Relaxed structures: In4As3Sb

In In4As3Sb, one Sb atom in 4 was replaced by Ge, Se or Sn. All runs used one cell of 32 atoms, in which the atoms and the lattice relaxed.

Ge substituting for Sb in In4As3Sb (P1), 1 in 4, relaxed in r2SCAN:
32
Lattice="6.9046 3.0964 -0.0078 -6.8995 9.2778 0.0097 1.3663 -3.0913 11.1057" pbc="T T T"
In 0.007 10.013 0.003
As 4.824 5.402 0.652
As -2.077 8.494 0.657
In 2.784 6.947 1.38
In -4.145 10.025 1.361
As 0.703 5.417 1.994
As -6.194 8.482 2.03
In 5.511 3.794 2.649
In -1.382 6.911 2.674
As 3.465 2.292 3.393
As -3.457 5.441 3.415
In 1.45 3.881 4.006
In -5.402 7.103 4.16
Sb -0.702 8.56 4.845
Sb -0.694 2.297 4.853
In 4 0.874 5.591
In -2.752 4.067 5.566
Ge 2.074 -0.772 6.279
Sb 2.077 5.422 6.275
In 0.047 0.689 7.055
In -0.09 7.005 7.098
As 4.826 2.306 7.682
As -2.113 5.438 7.729
In -4.194 6.992 8.333
In 2.781 3.786 8.453
As 0.665 2.299 9.078
As 0.689 8.526 9.11
In 5.483 0.744 9.723
In -1.4 3.84 9.727
As 3.433 -0.795 10.416
As 3.454 5.404 10.446
In 1.37 0.731 11.097

Ge substituting for Sb in In4As3Sb (P1), 1 in 4, relaxed in PBEsol:
32
Lattice="6.8816 3.0887 -0.0132 -6.865 9.2289 0.0181 1.3482 -3.0732 11.0826" pbc="T T T"
In 0.015 9.965 0.006
As 4.813 5.382 0.643
As -2.063 8.453 0.66
In 2.78 6.916 1.377
In -4.122 9.976 1.369
As 0.704 5.394 1.991
As -6.165 8.435 2.033
In 5.492 3.784 2.639
In -1.374 6.879 2.673
As 3.455 2.285 3.385
As -3.44 5.411 3.413
In 1.444 3.865 3.999
In -5.378 7.065 4.155
Sb -0.691 2.283 4.845
Sb -0.694 8.523 4.838
In 3.982 0.879 5.577
In -2.743 4.048 5.562
Ge 2.061 -0.766 6.261
Sb 2.071 5.4 6.259
In 0.037 0.689 7.047
In -0.089 6.976 7.087
As 4.803 2.303 7.66
As -2.107 5.417 7.715
In -4.183 6.958 8.329
In 2.763 3.775 8.437
As 0.656 2.292 9.059
As 0.688 8.49 9.092
In 5.452 0.748 9.699
In -1.404 3.825 9.713
As 3.41 -0.786 10.391
As 3.436 5.384 10.423
In 1.355 0.733 11.077

Se substituting for Sb in In4As3Sb (P1), 1 in 4, relaxed in r2SCAN:
32
Lattice="6.9389 3.1239 0.0081 -6.9083 9.3034 -0.0063 1.391 -3.1017 11.1591" pbc="T T T"
In -0.008 3.846 0.02
In 0.048 10.054 0.011
As -2.052 8.524 0.622
As 4.85 5.444 0.693
In -4.124 10.049 1.323
In 2.799 7.002 1.407
As 0.719 5.455 2.004
As -6.191 8.528 2.018
In 5.526 3.808 2.674
In -1.378 6.952 2.653
As 3.453 2.314 3.378
As -3.423 5.457 3.442
In 1.471 3.937 4.026
In -5.471 7.019 4.066
Sb -0.659 2.306 4.834
Sb -0.697 8.547 4.887
In 4.112 0.973 5.571
In -2.74 4.049 5.589
Se 2.084 -0.767 6.309
Sb 2.119 5.439 6.313
In -0.059 0.782 7.109
In -0.035 7.016 7.15
As -2.081 5.453 7.735
As 4.865 2.295 7.752
In 2.829 3.826 8.503
In -4.137 6.938 8.483
As 0.726 2.3 9.125
As 0.718 8.559 9.159
In 5.549 0.773 9.822
In -1.372 3.848 9.754
As 3.471 -0.756 10.475
As 3.519 5.431 10.501

Se substituting for Sb in In4As3Sb (P1), 1 in 4, relaxed in PBEsol:
32
Lattice="6.9086 3.1072 0.0089 -6.8834 9.2653 -0.0046 1.3868 -3.0865 11.1086" pbc="T T T"
In -0.014 3.828 0.021
In 0.048 10.01 0.014
As -2.046 8.489 0.617
As 4.823 5.418 0.696
In -4.112 10.003 1.315
In 2.784 6.974 1.405
As 0.711 5.434 1.995
As -6.17 8.494 2.014
In -1.374 6.927 2.641
In 5.498 3.785 2.665
As 3.431 2.299 3.364
As -3.41 5.438 3.43
In 1.461 3.921 4.007
In -5.45 6.995 4.056
Sb -0.66 2.297 4.81
Sb -0.696 8.507 4.869
In 4.094 0.962 5.545
In -2.728 4.034 5.564
Se 2.077 -0.762 6.283
Sb 2.109 5.415 6.284
In -0.057 0.776 7.071
In -0.033 6.988 7.123
As 4.842 2.281 7.716
As -2.071 5.431 7.7
In -4.119 6.915 8.443
In 2.816 3.808 8.464
As 0.722 2.29 9.083
As 0.714 8.527 9.124
In -1.367 3.831 9.708
In 5.526 0.771 9.779
As 3.455 -0.749 10.429
As 3.503 5.407 10.453

Sn substituting for Sb in In4As3Sb (P1), 1 in 4, relaxed in r2SCAN:
32
Lattice="6.9157 3.1017 -0.0032 -6.9372 9.3531 -0.0059 1.3883 -3.1242 11.1575" pbc="T T T"
As 4.831 5.421 0.634
As -2.11 8.548 0.68
In 2.779 6.959 1.354
In -4.167 10.101 1.373
As 0.69 5.444 1.999
As -6.246 8.559 1.982
In 5.528 3.831 2.645
In -1.404 6.941 2.676
As 3.467 2.348 3.388
As -3.473 5.44 3.389
In 1.437 3.919 4.026
In -5.437 7.091 4.029
Sb -0.717 2.337 4.861
Sb -0.731 8.597 4.86
In 4.112 0.987 5.563
In -2.781 4.098 5.579
Sn 2.095 -0.815 6.311
Sb 2.07 5.449 6.306
In -0.003 0.797 7.122
In -0.101 7.029 7.121
As 4.84 2.32 7.74
As -2.1 5.432 7.772
In 2.787 3.815 8.491
In -4.168 6.948 8.464
As 0.676 2.334 9.164
As 0.665 8.535 9.154
In 5.515 0.715 9.764
In -1.399 3.86 9.794
As 3.468 -0.821 10.501
As 3.458 5.422 10.498
In 1.392 0.717 11.145
In 1.357 6.932 11.144

Sn substituting for Sb in In4As3Sb (P1), 1 in 4, relaxed in PBEsol:
32
Lattice="6.8976 3.0986 -0.0104 -6.8947 9.2894 0.0103 1.3621 -3.0968 11.1328" pbc="T T T"
As 4.829 5.401 0.626
As -2.089 8.499 0.685
In 2.783 6.924 1.354
In -4.136 10.039 1.391
As 0.698 5.419 1.997
As -6.206 8.498 1.992
In 5.514 3.821 2.636
In -1.39 6.901 2.678
As 3.463 2.342 3.38
As -3.446 5.399 3.391
In 1.438 3.901 4.02
In -5.411 7.036 4.037
Sb -0.712 8.553 4.849
Sb -0.706 2.317 4.856
In 4.094 0.991 5.555
In -2.769 4.072 5.58
Sn 2.082 -0.791 6.285
Sb 2.068 5.426 6.291
In -0.026 0.795 7.127
In -0.096 7.002 7.107
As 4.816 2.325 7.721
As -2.098 5.417 7.754
In 2.768 3.807 8.477
In -4.165 6.917 8.468
As 0.662 2.336 9.145
As 0.668 8.497 9.137
In 5.482 0.729 9.74
In -1.412 3.852 9.78
As 3.44 -0.8 10.475
As 3.442 5.407 10.475
In 1.371 0.727 11.128
In 1.349 6.902 11.13
